Orthorhombic Sr2Ni3 from first principles

The starting structure is a calculated one, made by putting other elements into a structure from the Materials Project or the Crystallography Open Database and relaxing it with the learned potential PET-OMat.

Our DFT code relaxed the cell in r2SCAN, with our DFT code's soft PAW datasets, plane waves to 500 eV, Gaussian smearing of 0.1 eV. That geometry also served for the hybrid HSE06 (our DFT code). A copy was also relaxed with PBEsol (our DFT code).

Computing times, on virtual CPUs of a shared Intel Xeon server
Method | k-points | One run
r2SCAN (our DFT code) | 8×8×5 | 2.3 min on 2 CPUs
r2SCAN (VASP) | 8×8×5 | not given
PBEsol (our DFT code) | 8×8×5 | 1.8 min on 1 CPU
mBEEF (VASP) | 8×8×5 | not given
r2SCAN+rVV10 (our DFT code) | 8×8×5 | 1.8 min on 1 CPU
HSE06 (our DFT code) | 8×8×5 | 2 min on 12 CPUs
HSE12 (our DFT code) | 8×8×5 | 2 min on 12 CPUs
PBEsol+DMFT (w2dynamics) | 8×8×4 | not given
One run is the wall time to compute the 10-atom cell from scratch, at fixed geometry with those k-points, plus any analysis of its bands, orbitals and charges, which differs between methods. DMFT's k-points and times are for primitive cells, which can have fewer atoms, and one run covers its bands and all the iterations of its loop.

The properties listed below are for a state with no moment on Ni. HSE06 tends to make a metal's bands too wide and its moments too large, so a GGA is often nearer to measurement. The density of states is a broadened average over interpolated bands, and can be 20% or more from the value at the Fermi level itself.

The crystal is orthorhombic (Cmce). Its primitive cell in POSCAR format:
Sr2Ni3
1.0
2.4965 -5.1962 0
2.4965 5.1962 0
0 0 7.7226
Ni Sr
6 4
Direct
0 0 0
0.5 0.5 0.5
0.8302 0.6698 0.25
0.1698 0.3302 0.75
0.6698 0.8302 0.75
0.3302 0.1698 0.25
0.8439 0.1561 0.408
0.1561 0.8439 0.592
0.6561 0.3439 0.908
0.3439 0.6561 0.092

Property | Method and value
Formation energy (eV/atom) | r2SCAN gives 0.040, PBEsol gives −0.008
Volume per atom (Å³) | r2SCAN gives 20.04, PBEsol gives 19.39
Bulk modulus (GPa) | PBEsol gives 63
Density of states within 0.4 eV of E_F (states/eV per atom) | r2SCAN gives 0.77, HSE06 gives 0.38, PBEsol gives 0.83
Shear modulus (GPa) | PBEsol gives 28
Debye temperature from elasticity (K) | PBEsol gives 269

It has no band gap in r2SCAN, and the states at the Fermi level are mainly Ni d. It has none in HSE06 or HSE12 either. Dynamical mean-field theory (PBEsol+DMFT in w2dynamics; U = 8.5 eV and J = 0.93 eV on Ni d) describes the paramagnet at 600 K. Such results depend on U and J. The paramagnet is a Fermi liquid. It has a mass enhancement of 1.5 and no large unscreened d moment.

At 0 K, PBEsol finds no imaginary vibration at the zone centre. In r2SCAN it is unstable against its elements.